Relaxed structures: TaWSSe3

One point defect at a time was put into TaWSSe3: Ta vacancy; Cu interstitial. The perfect cell has 24 atoms. Its lattice was held, and the atoms relaxed.

TaWSSe3 (P3m1), relaxed in PBE+D3(BJ):
{"group": "P3m1", "cell": {"a": 3.322, "c": 12.517}, "sites": [["S", "1a", 0, 0, 0.3808], ["Se", "1a", 0, 0, 0.1196], ["Se", "1c", "2/3", "1/3", 0.6139], ["Se", "1c", "2/3", "1/3", 0.8803], ["Ta", "1c", "2/3", "1/3", 0.2582], ["W", "1a", 0, 0, 0.7471]]}

A neutral Ta vacancy in TaWSSe3 (P3m1), 24-atom cell, relaxed in PBE+D3(BJ):
{"group": "P3m1", "cell": {"a": 6.644, "c": 12.517}, "sites": [["S", "1c", "2/3", "1/3", 0.3831], ["S", "3d", 0.1624, 0.3247, 0.3793], ["Se", "1a", 0, 0, 0.6126], ["Se", "1a", 0, 0, 0.8787], ["Se", "1c", "2/3", "1/3", 0.1311], ["Se", "3d", 0.0002, 0.5001, 0.612], ["Se", "3d", 0.1769, 0.3539, 0.1163], ["Se", "3d", 0.5006, 0.0013, 0.8782], ["Ta", "3d", 0.0165, 0.5082, 0.266], ["W", "1c", "2/3", "1/3", 0.7446], ["W", "3d", 0.1667, 0.3335, 0.7454]]}

A neutral Cu interstitial in TaWSSe3 (P3m1), 24-atom cell, relaxed in PBE+D3(BJ):
{"group": "P3m1", "cell": {"a": 6.644, "c": 12.517}, "sites": [["Cu", "1a", 0, 0, 0.4586], ["S", "1b", "1/3", "2/3", 0.3678], ["S", "3d", 0.346, 0.173, 0.3696], ["Se", "1b", "1/3", "2/3", 0.112], ["Se", "1c", "2/3", "1/3", 0.6082], ["Se", "1c", "2/3", "1/3", 0.8764], ["Se", "3d", 0.1658, 0.3316, 0.6096], ["Se", "3d", 0.167, 0.3339, 0.8756], ["Se", "3d", 0.3312, 0.1656, 0.1064], ["Ta", "1c", "2/3", "1/3", 0.2403], ["Ta", "3d", 0.1634, 0.3268, 0.2468], ["W", "1b", "1/3", "2/3", 0.7427], ["W", "3d", 0.3349, 0.1675, 0.7428]]}
